Crystal record: TlAlBr4 (C2/m)

The starting structure is that of CdCl2 (R-3m), with Cl replaced by Br and Cd replaced by equal parts of Tl and Al in one ordered arrangement.

Structure relaxed by rev-vdW-DF2 in the program VASP. Also run on that structure: the hybrid PBE0@PBE (GPAW).

Computing times, on virtual CPUs of a shared server
Method | k-points | One run
rev-vdW-DF2 (VASP) | 7×7×3 | not given
PBE0@PBE (GPAW) | 4×4×2 | 2.6 min on 2 CPUs
One run is the wall time to compute the 6-atom cell from scratch, at fixed geometry with those k-points, plus any analysis of its bands, orbitals and charges, which differs between methods.

Spin-orbit coupling is left out of the properties listed below, though the crystal holds Tl. The formation energy's elemental references include the Br2 molecule.

Property | Method and value
Band gap (eV) | rev-vdW-DF2 gives 2.47, PBE0@PBE gives 4.12
Formation energy (eV/atom) | rev-vdW-DF2 gives −1.206
Volume per atom (Å³) | rev-vdW-DF2 gives 29.73
Harmonic-mean electron mass (m_e) | rev-vdW-DF2 gives 0.769

In rev-vdW-DF2 the gap is indirect; the valence edge is mainly Br p; the conduction edge is mainly Tl p.

{"space_group": "C2/m (No. 12)", "abc_angstrom": [12.245, 3.806, 8.222], "angles": [90, 111.37, 90], "sites": [["Al", "2a", 0, 0, 0], ["Br", "4i", 0.1405, 0, 0.3022], ["Br", "4i", 0.3809, 0, 0.0708], ["Tl", "2d", 0, 0.5, 0.5]]}

Al has 6 Br at 2.45 to 2.59 Å; Tl has 6 Br at 3.29 to 3.36 Å.